Relaxed structures from a DFT study of Ag on La's site in La2O3 (P-3m1)

They can include metastable forms and reference structures, such as a clean host or a free molecule. Learned potentials proposed many of the starting structures, and made any amorphous part.

A periodic cell (1 Ag, 23 La and 36 O atoms, charge +1, net moment 1 μB), relaxed in DD-RSH-CAM:
60
Lattice="7.8705 0 -6.1266 -3.9353 6.8161 -6.1266 3.9353 6.8161 6.1266" pbc="T T T"
O 1.887 5.827 -8.475
O 3.881 9.037 -8.409
O 5.861 5.663 -8.285
La 3.861 4.557 -7.684
La 5.872 7.9 -7.654
La 1.977 7.93 -7.441
O 5.468 3.572 -6.168
O 0.132 6.818 -6.12
O 3.85 6.855 -6.144
O 7.76 6.866 -6.13
O 1.962 10.109 -6.135
O 5.767 10.249 -6.077
O 2.017 3.491 -6.019
O 7.073 0.728 -5.408
La 3.802 2.413 -4.7
La 5.827 12.352 -4.705
La -1.999 5.622 -4.554
La 5.835 5.635 -4.611
La 7.805 9.027 -4.586
La 1.9 5.682 -4.486
La 0.037 9.088 -4.542
La 3.903 9.083 -4.535
Ag 8.603 2.626 -4.32
O 7.853 4.574 -4.074
O -1.873 7.859 -3.972
O 7.826 11.31 -3.993
O -0.049 4.546 -3.859
O 5.832 7.906 -3.928
O 3.843 11.351 -3.923
O 3.87 4.607 -3.834
O 1.967 7.941 -3.838
O 4.036 2.215 -2.285
O 7.786 9.048 -2.183
O -0.044 2.293 -2.096
O 5.917 5.644 -2.125
O 9.779 5.674 -2.145
O -0.032 9.095 -2.118
O 3.938 9.123 -2.094
O 1.943 12.58 -2.114
O 1.906 5.647 -2.019
La 7.843 4.452 -1.6
La 1.982 1.225 -1.507
La 3.946 4.525 -1.48
La 5.848 7.916 -1.528
La -0.003 11.338 -1.539
La 3.901 11.432 -1.516
La -0.075 4.539 -1.411
La 1.952 7.957 -1.443
La 9.776 8 -1.438
O -0.015 13.444 -0.094
O 2.095 3.326 0.049
O 3.949 6.802 0.033
O 1.977 10.265 -0.001
O 7.892 6.942 0.198
La 1.995 5.72 1.554
La 5.89 5.778 1.564
La 3.872 9.126 1.574
O 3.951 4.566 2.209
O 1.936 7.963 2.162
O 5.837 8.032 2.214

A periodic cell (1 Ag, 23 La and 36 O atoms, charge -1, net moment 1 μB), relaxed in DD-RSH-CAM:
60
Lattice="7.8705 0 -6.1266 -3.9353 6.8161 -6.1266 3.9353 6.8161 6.1266" pbc="T T T"
O 1.981 5.69 -8.308
O 5.92 5.719 -8.338
O 3.995 9.132 -8.315
La 2 7.964 -7.755
La 3.963 4.538 -7.651
La 5.941 7.957 -7.671
O 5.681 3.592 -6.276
O 5.933 10.162 -6.155
O 0.042 6.741 -6.11
O 3.999 6.845 -6.141
O 2.02 10.222 -6.116
La 3.937 2.283 -4.571
La -1.981 5.66 -4.626
La 1.914 5.666 -4.598
La 5.846 5.66 -4.622
La 0.083 9.093 -4.646
La 3.966 9.08 -4.642
La 7.872 9.067 -4.599
La 5.953 12.529 -4.613
Ag 8.609 2.721 -4.266
O -1.901 7.924 -4.071
O 5.736 1.069 -3.954
O 7.849 4.646 -4.013
O 2 7.931 -3.969
O 3.979 11.359 -3.988
O -0.017 4.521 -3.908
O 3.889 4.55 -3.909
O 5.906 7.931 -3.943
O 7.886 11.332 -3.948
O 0.025 9.069 -2.252
O 5.866 5.664 -2.161
O 9.813 5.689 -2.197
O 3.943 9.09 -2.203
O 7.857 9.054 -2.169
O 2.013 12.485 -2.201
O -0.001 2.266 -2.108
O 3.9 2.285 -2.083
O 1.929 5.672 -2.13
La 3.904 4.559 -1.501
La 7.856 4.577 -1.526
La 5.9 7.95 -1.524
La 1.974 7.964 -1.53
La 0 11.366 -1.537
La 3.97 11.358 -1.54
La 1.917 1.092 -1.444
La -0.058 4.524 -1.443
La 9.844 7.964 -1.443
O 0.016 13.348 -0.176
O 7.829 6.792 -0.048
O 0.003 6.899 -0.015
O 3.907 6.855 0.007
O 1.981 10.186 -0.004
O 5.839 10.232 0.011
O 1.976 3.455 0.064
La 2 5.749 1.529
La 5.954 5.693 1.529
La 3.943 9.097 1.545
O 3.96 4.567 2.13
O 1.987 7.977 2.226
O 5.898 7.956 2.209

A periodic cell (1 Ag, 23 La and 36 O atoms, charge -2), relaxed in DD-RSH-CAM:
60
Lattice="7.8705 0 -6.1266 -3.9353 6.8161 -6.1266 3.9353 6.8161 6.1266" pbc="T T T"
O 1.947 5.653 -8.337
O 5.948 5.711 -8.279
La 1.929 7.889 -7.666
La 5.979 7.949 -7.666
La 3.963 4.514 -7.632
O 3.937 9.088 -7.526
O 5.654 3.474 -6.272
O 3.877 6.538 -6.055
O -0.02 6.787 -6.148
O 6.177 10.311 -6.055
La 3.937 9.087 -4.778
La 3.971 2.226 -4.579
La 5.85 5.612 -4.625
La -1.944 5.734 -4.579
La 1.972 5.669 -4.629
La 7.879 9.096 -4.629
La -0.03 9.166 -4.625
La 5.99 12.483 -4.624
Ag 7.871 2.271 -4.345
O 5.869 7.938 -4.081
O 1.977 7.989 -4.08
O 3.968 11.334 -4.082
O 5.894 1.099 -3.911
O -0.01 4.526 -3.926
O 3.903 4.474 -3.921
O 7.844 4.57 -3.91
O -1.931 7.962 -3.91
O 7.949 11.365 -3.92
O 3.937 9.088 -2.294
O 3.941 2.217 -2.153
O 1.933 5.735 -2.233
O 5.89 5.712 -2.211
O 9.79 5.703 -2.151
O 7.842 9.031 -2.232
O 0.036 9.083 -2.211
O 2.034 12.5 -2.231
O 0.001 2.272 -2.129
La 1.999 7.972 -1.581
La 5.872 7.966 -1.581
La 3.94 11.323 -1.582
La 1.942 1.119 -1.481
La 0.029 4.529 -1.481
La 3.897 4.535 -1.506
La 7.836 4.611 -1.539
La 9.838 7.984 -1.481
La 0.014 11.397 -1.507
O 2.151 3.594 -0.144
O 3.952 6.908 -0.053
O 2.043 10.165 -0.052
O 5.816 10.189 -0.052
O 0.071 13.382 -0.145
O 0.038 6.811 -0.022
O 7.855 6.851 -0.022
O 5.693 3.598 0.07
La 1.911 5.672 1.549
La 5.894 5.68 1.499
La 3.936 9.087 1.52
O 3.894 4.607 2.205
O 1.989 7.95 2.202
O 5.895 7.969 2.2

A periodic cell (1 Ag, 23 La and 36 O atoms, charge -4), relaxed in DD-RSH-CAM:
60
Lattice="7.8705 0 -6.1266 -3.9353 6.8161 -6.1266 3.9353 6.8161 6.1266" pbc="T T T"
O 1.94 5.629 -8.331
O 5.966 5.616 -8.18
La 1.89 7.888 -7.673
La 5.992 7.902 -7.673
La 3.907 4.495 -7.628
O 3.937 9.077 -7.493
O 5.301 3.45 -6.152
O 0.013 6.727 -6.195
O 3.842 6.545 -6.047
O 6.177 10.262 -6.046
Ag 7.872 2.264 -5.155
La 3.936 9.078 -4.83
La 3.931 2.233 -4.557
La 5.834 5.559 -4.629
La -1.938 5.679 -4.558
La 1.953 5.691 -4.639
La 7.858 9.052 -4.638
La -0.058 9.193 -4.63
La 6.038 12.482 -4.628
O 5.847 7.896 -4.105
O 1.958 8.011 -4.105
O 4.005 11.325 -4.105
O 0.025 4.513 -3.949
O 3.868 4.501 -3.882
O 7.937 11.305 -3.883
O 5.677 0.986 -3.815
O 7.861 4.8 -3.814
O -1.726 7.813 -3.817
O 0.001 2.261 -2.293
O 1.915 5.752 -2.255
O 7.828 8.99 -2.254
O 3.935 9.077 -2.323
O 2.067 12.493 -2.254
O 5.882 5.718 -2.203
O 0.052 9.075 -2.205
O 3.857 2.237 -2.051
O 9.855 5.752 -2.054
La 1.996 7.973 -1.593
La 5.862 7.951 -1.594
La 3.951 11.309 -1.592
La 1.894 1.067 -1.47
La 0.091 4.501 -1.472
La 3.92 4.582 -1.497
La 7.863 4.629 -1.543
La 9.824 8.036 -1.47
La 0.049 11.344 -1.501
O 7.804 6.839 -0.066
O 0.063 6.853 -0.067
O 3.967 6.927 -0.082
O 2.058 10.127 -0.082
O 5.785 10.179 -0.081
O 2.315 3.894 -0.03
O 0.254 13.072 -0.024
O 5.725 3.609 0.078
La 5.932 5.67 1.488
La 3.937 9.079 1.479
La 1.944 5.69 1.57
O 3.94 4.611 2.241
O 5.875 7.93 2.176
O 1.974 7.974 2.176

A periodic cell (1 Ag, 23 La and 36 O atoms, charge -3, net moment 1 μB), relaxed in DD-RSH-CAM:
60
Lattice="7.8705 0 -6.1266 -3.9353 6.8161 -6.1266 3.9353 6.8161 6.1266" pbc="T T T"
O 1.944 5.628 -8.334
O 5.956 5.664 -8.22
La 1.922 7.878 -7.68
La 5.983 7.933 -7.678
La 3.933 4.503 -7.619
O 3.937 9.078 -7.483
O 5.454 3.453 -6.195
O -0.008 6.739 -6.172
O 3.85 6.528 -6.043
O 6.192 10.28 -6.046
Ag 7.875 2.26 -4.887
La 3.935 9.075 -4.799
La 3.963 2.222 -4.568
La 5.832 5.582 -4.619
La -1.946 5.713 -4.567
La 1.961 5.671 -4.632
La 7.87 9.069 -4.63
La -0.038 9.182 -4.619
La 6.015 12.466 -4.619
O 5.86 7.911 -4.096
O 1.965 7.992 -4.097
O 3.984 11.325 -4.098
O 5.808 1.039 -3.867
O 0.002 4.512 -3.931
O 3.883 4.477 -3.891
O 7.844 4.659 -3.864
O -1.843 7.9 -3.865
O 7.946 11.33 -3.89
O 3.936 9.077 -2.309
O -0.001 2.259 -2.207
O 1.929 5.741 -2.244
O 5.879 5.711 -2.205
O 7.829 9.011 -2.242
O 0.049 9.078 -2.208
O 2.05 12.484 -2.243
O 3.905 2.217 -2.095
O 9.818 5.719 -2.095
La 7.842 4.606 -1.552
La 2.001 7.972 -1.583
La 5.861 7.956 -1.582
La 3.946 11.304 -1.581
La 1.925 1.068 -1.483
La 0.073 4.524 -1.482
La 3.907 4.55 -1.494
La 9.808 8.007 -1.481
La 0.029 11.362 -1.494
O 2.237 3.761 -0.07
O 3.962 6.913 -0.069
O 2.052 10.137 -0.067
O 5.794 10.182 -0.066
O 0.182 13.201 -0.068
O 0.064 6.833 -0.049
O 7.815 6.845 -0.047
O 5.705 3.608 0.08
La 5.911 5.671 1.498
La 3.936 9.078 1.505
La 1.919 5.663 1.561
O 3.914 4.607 2.234
O 5.886 7.947 2.192
O 1.984 7.953 2.194

A periodic cell (1 Ag, 23 La and 36 O atoms, charge +4, net moment 2 μB), relaxed in DD-RSH-CAM:
60
Lattice="7.8705 0 -6.1266 -3.9353 6.8161 -6.1266 3.9353 6.8161 6.1266" pbc="T T T"
O 1.879 5.783 -8.259
O 3.907 9.541 -8.331
O 5.901 5.648 -8.238
La 3.809 4.634 -7.659
La 5.759 7.901 -7.715
La 1.884 8.034 -7.54
O 3.946 7.104 -6.267
O 2.045 3.463 -6.195
O -0.037 6.973 -6.183
O 5.911 10.25 -6.208
O 6.41 3.16 -5.996
O 7.895 6.458 -5.895
Ag 7.865 2.124 -5.012
La 4.079 2.281 -4.632
La -1.998 5.612 -4.586
La 1.971 5.642 -4.574
La 5.987 5.843 -4.583
La -0.163 8.966 -4.593
La 3.886 9.11 -4.56
La 7.889 9.175 -4.617
La 5.922 12.618 -4.482
O 4.077 4.626 -4.1
O 6.271 1.248 -3.993
O 0.002 4.571 -4.032
O -2.388 7.944 -4.036
O 3.92 11.423 -4.032
O 1.92 7.93 -3.948
O 5.902 8.035 -3.939
O 7.813 11.421 -3.906
O 7.861 3.619 -3.133
O 0.049 2.235 -2.338
O 3.964 2.35 -2.242
O 9.778 5.699 -2.249
O 6.091 5.785 -2.207
O -0.102 8.887 -2.187
O 7.929 9.198 -2.168
O 1.86 12.494 -2.187
O 2.048 5.595 -2.148
O 3.895 9.104 -2.104
La 1.991 1.157 -1.619
La 4.154 4.631 -1.62
La 1.965 7.893 -1.562
La 9.877 7.994 -1.624
La -0.091 11.185 -1.576
La 0.027 4.455 -1.501
La 5.975 8.108 -1.518
La 3.839 11.402 -1.531
La 7.96 4.85 -1.01
O -0.02 13.477 -0.165
O 5.901 3.437 -0.077
O 8.086 6.99 0.009
O 1.799 10.306 -0.02
O 1.506 3.106 0.148
O 3.892 6.663 0.094
La 2.048 5.763 1.481
La 3.995 9.098 1.464
La 5.773 5.662 1.592
O 3.863 4.39 2.149
O 1.976 7.989 2.074
O 6.003 7.96 2.073

A periodic cell (24 La and 36 O atoms), relaxed in DD-RSH-CAM:
60
Lattice="7.8705 0 -6.1266 -3.9353 6.8161 -6.1266 3.9353 6.8161 6.1266" pbc="T T T"
O 1.978 5.673 -8.291
O 5.915 5.673 -8.302
O 3.943 9.079 -8.29
La 3.946 4.531 -7.647
La 1.967 7.945 -7.642
La 5.907 7.941 -7.644
O 2.001 3.4 -6.119
O 5.923 3.406 -6.129
O 0.027 6.83 -6.134
O 3.97 6.806 -6.118
O 1.957 10.216 -6.124
O 5.901 10.229 -6.113
La 3.944 2.271 -4.602
La 7.877 2.263 -4.598
La -1.958 5.668 -4.602
La 1.982 5.669 -4.603
La 5.919 5.669 -4.609
La 0.015 9.075 -4.6
La 3.954 9.076 -4.595
La 7.884 9.082 -4.6
La 5.911 12.484 -4.602
O 5.909 1.127 -3.953
O 0.012 4.536 -3.959
O 3.951 4.537 -3.955
O -1.959 7.942 -3.952
O 7.881 11.352 -3.955
O 7.883 4.533 -3.944
O 1.985 7.944 -3.948
O 5.917 7.941 -3.948
O 3.944 11.347 -3.943
O 0.011 2.265 -2.176
O 3.941 2.261 -2.178
O 1.978 5.671 -2.177
O 5.915 5.671 -2.177
O 9.846 5.672 -2.174
O 0.01 9.073 -2.16
O 3.949 9.077 -2.158
O 7.885 9.076 -2.167
O 1.979 12.488 -2.163
La 1.977 1.13 -1.519
La 0.012 4.539 -1.518
La 3.949 4.534 -1.52
La 7.882 4.542 -1.514
La 1.979 7.937 -1.518
La 5.92 7.937 -1.515
La 9.854 7.939 -1.518
La 0.006 11.351 -1.522
La 3.949 11.351 -1.517
O 1.975 3.403 -0.005
O 0.015 6.787 0.008
O 3.934 6.784 0.006
O 7.875 6.786 -0.009
O 1.971 10.218 0.019
O 0.002 13.622 -0.004
La 1.976 5.667 1.522
La 5.909 5.668 1.527
La 3.941 9.079 1.523
O 3.944 4.529 2.18
O 1.976 7.939 2.175
O 5.913 7.941 2.171

A periodic cell (1 Ag, 23 La and 36 O atoms, charge +4, net moment 2 μB), relaxed in HSE06:
60
Lattice="7.8705 0 -6.1266 -3.9353 6.8161 -6.1266 3.9353 6.8161 6.1266" pbc="T T T"
O 3.889 6.852 -12.13
O 1.944 5.808 -8.371
O 5.898 5.763 -8.368
O 3.903 9.155 -8.26
La 3.845 4.65 -7.721
La 5.898 7.96 -7.656
La 1.823 8.015 -7.599
O 5.827 3.622 -6.251
O 0.162 6.91 -6.186
O 2.031 3.487 -6.147
O 4.096 6.938 -6.127
O 5.86 10.282 -6.15
O 7.872 6.522 -5.935
La -1.969 5.623 -4.667
La 5.845 5.847 -4.675
Ag 7.848 1.504 -4.646
La 3.812 2.361 -4.648
La 1.976 5.703 -4.606
La 0.097 9.092 -4.593
La 3.956 9.114 -4.55
La 7.914 9.145 -4.575
La 5.842 12.495 -4.618
O 5.897 1.301 -4.397
O -2.011 8.066 -4.358
O 0.008 4.591 -3.992
O 3.969 4.61 -4.001
O 7.832 11.401 -3.971
O 2.013 7.963 -3.905
O 5.937 8.041 -3.931
O 3.897 11.384 -3.921
O 7.878 3.054 -3.375
O 6.042 5.698 -2.309
O 3.912 2.311 -2.23
O 9.762 5.688 -2.216
O -0.014 2.302 -2.131
O 2.013 5.662 -2.139
O -0.012 8.989 -2.126
O 3.966 9.098 -2.092
O 7.921 9.159 -2.131
O 1.912 12.543 -2.054
La 0.01 4.606 -1.571
La 4.08 4.608 -1.602
La 1.959 1.172 -1.498
La 2.042 7.953 -1.503
La 5.975 7.991 -1.522
La 9.838 7.964 -1.514
La -0.045 11.279 -1.522
La 3.922 11.391 -1.502
La 7.869 4.651 -1.276
O 2.055 3.613 -0.11
O 5.847 3.413 -0.035
O 7.763 6.735 -0.035
O 1.924 10.26 0.042
O 3.892 6.737 0.095
La 2.082 5.778 1.491
La 3.931 9.129 1.532
La 5.858 5.724 1.601
O 3.936 4.505 2.238
O 1.987 7.981 2.181
O 5.875 7.986 2.197

A periodic cell (1 Ag, 23 La and 36 O atoms), relaxed in DD-RSH-CAM:
60
Lattice="7.8705 0 -6.1266 -3.9353 6.8161 -6.1266 3.9353 6.8161 6.1266" pbc="T T T"
O 4.028 9.153 -8.51
O 5.915 5.728 -8.365
O 1.965 5.714 -8.278
La 1.99 7.985 -7.76
La 3.95 4.549 -7.655
La 5.93 7.945 -7.643
O 5.65 3.614 -6.274
O 4.029 6.933 -6.191
O 5.857 10.144 -6.213
O 2.096 10.189 -6.17
O 1.922 3.428 -6.101
O 0.006 6.777 -6.072
O 7.838 6.87 -6.113
La 0.102 9.06 -4.653
La 3.926 2.316 -4.566
La -2.013 5.642 -4.646
La 1.896 5.649 -4.58
La 5.873 5.667 -4.634
La 3.97 9.075 -4.618
La 7.876 9.067 -4.588
La 5.942 12.546 -4.591
Ag 8.703 2.768 -4.19
O 7.877 4.542 -4.051
O -1.988 7.976 -4.082
O 2.001 7.903 -3.951
O 3.987 11.362 -3.975
O 5.687 1.077 -3.929
O -0.025 4.523 -3.911
O 3.907 4.591 -3.903
O 5.912 7.931 -3.942
O 7.862 11.329 -3.948
O 0.024 9.034 -2.26
O 5.918 5.663 -2.191
O 9.824 5.693 -2.237
O 3.942 9.081 -2.174
O 7.867 9.053 -2.175
O 2.007 12.481 -2.214
O -0.007 2.262 -2.117
O 1.926 5.626 -2.07
O 3.87 2.331 -2.021
La 0.001 11.354 -1.561
La -0.101 4.517 -1.458
La 3.98 4.61 -1.525
La 7.9 4.58 -1.487
La 1.981 7.949 -1.527
La 5.917 7.951 -1.524
La 9.837 7.967 -1.463
La 3.963 11.352 -1.535
La 1.901 1.072 -1.45
O 0.028 13.304 -0.168
O 7.848 6.767 -0.07
O 3.934 6.827 0.006
O 1.952 10.208 -0.004
O 1.807 3.329 0.272
La 5.97 5.703 1.535
La 2.027 5.763 1.509
La 3.952 9.105 1.542
O 3.974 4.538 2.078
O 1.991 7.977 2.201
O 5.907 7.964 2.211

A periodic cell (1 Ag, 23 La and 36 O atoms, charge -1, atomic moments summing to 0.9 μB), relaxed in r2SCAN:
60
Lattice="7.8705 0 -6.1266 -3.9353 6.8161 -6.1266 3.9353 6.8161 6.1266" pbc="T T T"
O 1.934 5.677 -8.38
O 5.926 5.697 -8.318
O 3.944 9.027 -8.308
La 3.936 4.548 -7.662
La 1.95 7.923 -7.666
La 5.938 7.945 -7.642
O 5.658 3.533 -6.299
O 3.87 6.819 -6.157
O -3.901 6.781 -6.082
O 0.069 6.777 -6.139
O 1.964 10.161 -6.144
O 5.877 10.18 -6.118
La 3.919 9.063 -4.651
La 5.868 12.431 -4.661
La 3.914 2.297 -4.639
La -1.926 5.621 -4.605
La 5.913 5.613 -4.625
La 1.947 5.688 -4.606
La 7.861 9.039 -4.609
La 0.019 9.147 -4.632
Ag 7.891 1.415 -4.277
O 5.836 1.111 -4.085
O 3.904 4.548 -3.953
O 7.898 4.685 -3.961
O -1.859 7.93 -4.02
O 5.886 7.911 -3.992
O 3.905 11.341 -3.974
O 7.876 11.331 -4.004
O 0.011 4.513 -3.901
O 1.953 7.959 -3.945
O 3.954 2.24 -2.208
O 1.94 5.705 -2.161
O 5.907 5.665 -2.18
O 0.006 9.125 -2.156
O 3.934 9.079 -2.199
O 7.838 9.061 -2.196
O -0.006 2.273 -2.106
O 9.866 5.708 -2.079
O 1.979 12.535 -2.126
La 7.867 4.515 -1.61
La 3.919 4.53 -1.517
La 5.886 7.926 -1.531
La 1.969 7.952 -1.51
La 3.94 11.35 -1.521
La 0.028 11.379 -1.488
La 1.973 1.194 -1.425
La 0.007 4.524 -1.422
La 9.826 8.02 -1.426
O 2.224 3.506 -0.142
O 7.786 6.816 0.013
O 0.002 6.855 -0.04
O 3.97 6.859 0.01
O 2.013 10.225 0.007
O 5.863 10.235 -0.007
La 1.974 5.665 1.547
La 5.918 5.731 1.52
La 3.935 9.075 1.537
O 3.967 4.579 2.217
O 1.971 7.951 2.209
O 5.889 7.976 2.216
